Relaxed structures: Ba2In7Al

In Ba2In7Al, one In atom in 21 (site 1 of 5) was replaced by Hg or Pb. All runs used one cell of 30 atoms, in which the atoms and the lattice relaxed.

Ba2In7Al (C222), relaxed in r2SCAN:
{"group": "C222", "cell": {"a": 6.983, "b": 6.993, "c": 12.048}, "sites": [["Al", "2d", 0, 0, 0.5], ["Ba", "4k", 0.25, 0.25, 0.7459], ["In", "2a", 0, 0, 0], ["In", "2b", 0, 0.5, 0], ["In", "2c", 0, 0.5, 0.5], ["In", "4k", 0.25, 0.25, 0.1367], ["In", "4k", 0.25, 0.25, 0.3725]]}

Ba2In7Al (C222), relaxed in PBEsol:
{"group": "C222", "cell": {"a": 6.897, "b": 6.909, "c": 11.931}, "sites": [["Al", "2d", 0, 0, 0.5], ["Ba", "4k", 0.25, 0.25, 0.7457], ["In", "2a", 0, 0, 0], ["In", "2b", 0, 0.5, 0], ["In", "2c", 0, 0.5, 0.5], ["In", "4k", 0.25, 0.25, 0.1372], ["In", "4k", 0.25, 0.25, 0.372]]}

Hg substituting for In (site 1 of 5) in Ba2In7Al (C222), 1 in 21, relaxed in r2SCAN:
{"group": "C222", "cell": {"a": 6.956, "b": 20.969, "c": 12.043}, "sites": [["Al", "2d", 0, 0, 0.5], ["Al", "4h", 0, 0.3336, 0.5], ["Ba", "4k", 0.25, 0.25, 0.2546], ["Ba", "8l", 0.2493, 0.083, 0.7475], ["Hg", "2a", 0, 0, 0], ["In", "2b", 0, 0.5, 0], ["In", "2c", 0, 0.5, 0.5], ["In", "4g", 0, 0.1666, 0], ["In", "4g", 0, 0.3337, 0], ["In", "4h", 0, 0.166, 0.5], ["In", "4k", 0.25, 0.25, 0.6272], ["In", "4k", 0.25, 0.25, 0.8633], ["In", "8l", 0.2468, 0.0823, 0.1352], ["In", "8l", 0.2494, 0.4166, 0.3714]]}

Hg substituting for In (site 1 of 5) in Ba2In7Al (C222), 1 in 21, relaxed in PBEsol:
{"group": "C222", "cell": {"a": 6.874, "b": 20.728, "c": 11.913}, "sites": [["Al", "2d", 0, 0, 0.5], ["Al", "4h", 0, 0.3335, 0.5], ["Ba", "4k", 0.25, 0.25, 0.2547], ["Ba", "8l", 0.2497, 0.0831, 0.7469], ["Hg", "2a", 0, 0, 0], ["In", "2b", 0, 0.5, 0], ["In", "2c", 0, 0.5, 0.5], ["In", "4g", 0, 0.1665, 0], ["In", "4g", 0, 0.334, 0], ["In", "4h", 0, 0.1662, 0.5], ["In", "4k", 0.25, 0.25, 0.6277], ["In", "4k", 0.25, 0.25, 0.863], ["In", "8l", 0.2462, 0.082, 0.1358], ["In", "8l", 0.2495, 0.4166, 0.3712]]}

Pb substituting for In (site 1 of 5) in Ba2In7Al (C222), 1 in 21, relaxed in r2SCAN:
{"group": "C222", "cell": {"a": 7.036, "b": 21.054, "c": 12.029}, "sites": [["Al", "2d", 0, 0, 0.5], ["Al", "4h", 0, 0.334, 0.5], ["Ba", "4k", 0.25, 0.25, 0.258], ["Ba", "8l", 0.249, 0.0834, 0.745], ["In", "2b", 0, 0.5, 0], ["In", "2c", 0, 0.5, 0.5], ["In", "4g", 0, 0.1678, 0], ["In", "4g", 0, 0.3299, 0], ["In", "4h", 0, 0.1661, 0.5], ["In", "4k", 0.25, 0.25, 0.6252], ["In", "4k", 0.25, 0.25, 0.861], ["In", "8l", 0.24, 0.4132, 0.1368], ["In", "8l", 0.2496, 0.0829, 0.3731], ["Pb", "2a", 0, 0, 0]]}

Pb substituting for In (site 1 of 5) in Ba2In7Al (C222), 1 in 21, relaxed in PBEsol:
{"group": "C222", "cell": {"a": 6.943, "b": 20.803, "c": 11.922}, "sites": [["Al", "2d", 0, 0, 0.5], ["Al", "4h", 0, 0.3339, 0.5], ["Ba", "4k", 0.25, 0.25, 0.2581], ["Ba", "8l", 0.2491, 0.0835, 0.7444], ["In", "2b", 0, 0.5, 0], ["In", "2c", 0, 0.5, 0.5], ["In", "4g", 0, 0.1675, 0], ["In", "4g", 0, 0.33, 0], ["In", "4h", 0, 0.1662, 0.5], ["In", "4k", 0.25, 0.25, 0.6258], ["In", "4k", 0.25, 0.25, 0.8605], ["In", "8l", 0.2395, 0.4132, 0.1377], ["In", "8l", 0.2495, 0.0829, 0.3728], ["Pb", "2a", 0, 0, 0]]}
